Computed properties of Au2SiSb (R-3m)

This crystal was modelled from Au2GeSb (R-3m) by replacing Ge by Si.

r2SCAN: meta-GGA DFT (our DFT code), gave the structure
HSE06: hybrid DFT (our DFT code), relaxed for itself

Computing times, on virtual CPUs of a shared AMD EPYC server
Method | k-points | One run
r2SCAN (our DFT code) | 12×12×12 | 73 s on 1 CPU
r2SCAN+SOC (our DFT code) | 12×12×12 | 74 s on 2 CPUs
MS-B86bl (VASP) | 12×12×12 | not given
HSE06 (our DFT code) | 10×10×10 | 31 s on 8 CPUs
One run is the wall time to compute the 4-atom cell from scratch, at fixed geometry with those k-points, plus any analysis of its bands, orbitals and charges, which differs between methods.

The plasma energy is the unscreened one, from the bands' slopes on the Fermi surface, which was sampled on a fine grid of its own, and not on the k-mesh. It is not the plasmon's energy, which is shifted by transitions between bands. Among metals that have been measured, Drude fits to optical data mostly come within 10% of such values for simple and noble metals. They are up to about 40% lower for transition metals and their compounds, and lower still for strongly correlated ones. The mean over directions is a root mean square. Spin-orbit coupling can matter with Au: in tests on metals with 5d elements, it lowered the plasma energy by 5% typically and 17% at most. The product ρλ of resistivity and mean free path follows from the Fermi surface alone, which was sampled on a fine grid of its own, and not on the k-mesh. It assumes one mean free path λ for all electrons, and gives neither ρ nor λ by itself. The smaller it is, the less resistivity a thin film's or wire's surfaces add. As a guide to real films it is rough: among metals that have been measured, fits to resistivity against thickness match it for some, and are larger for most, at times tenfold. The mean over directions is a harmonic one. Spin-orbit coupling can matter with Au: in tests on W and Pt, it raised ρλ by 10 to 25%. HSE06 tends to make a metal's bands too wide and its moments too large, so a GGA is often nearer to measurement.

The crystal is trigonal (R-3m). Its primitive cell in POSCAR format:
Au2SiSb
1.0
-3.8991 0 0
1.9495 -3.3767 0
1.9495 1.1256 6.124
Si Sb Au
1 1 2
Direct
0 0 0
0 0.5 0.5
0.5293 0.2646 0.7939
0.4707 0.7354 0.2061

At 0 K, PBEsol in our DFT code finds an imaginary vibration in a supercell of 256 atoms, which may only come from too few k-points. In r2SCAN it is unstable against its elements.

Method | Formation energy (eV/atom) | Volume per atom (Å³) | Drude plasma energy (mean over directions), in eV | Resistivity times mean free path, ρλ (mean over directions), in 10⁻¹⁶ Ω m²
r2SCAN | 0.089 | 20.16 | 8.61 | 8.47
HSE06 | 0.135 | 20.07 | n/a | n/a

It has no band gap in r2SCAN, and the states at the Fermi level are mainly Sb p and Si p. It has none in HSE06 either. Local-orbital WC in the program SIESTA has no result, as it relaxes the parent to another structure.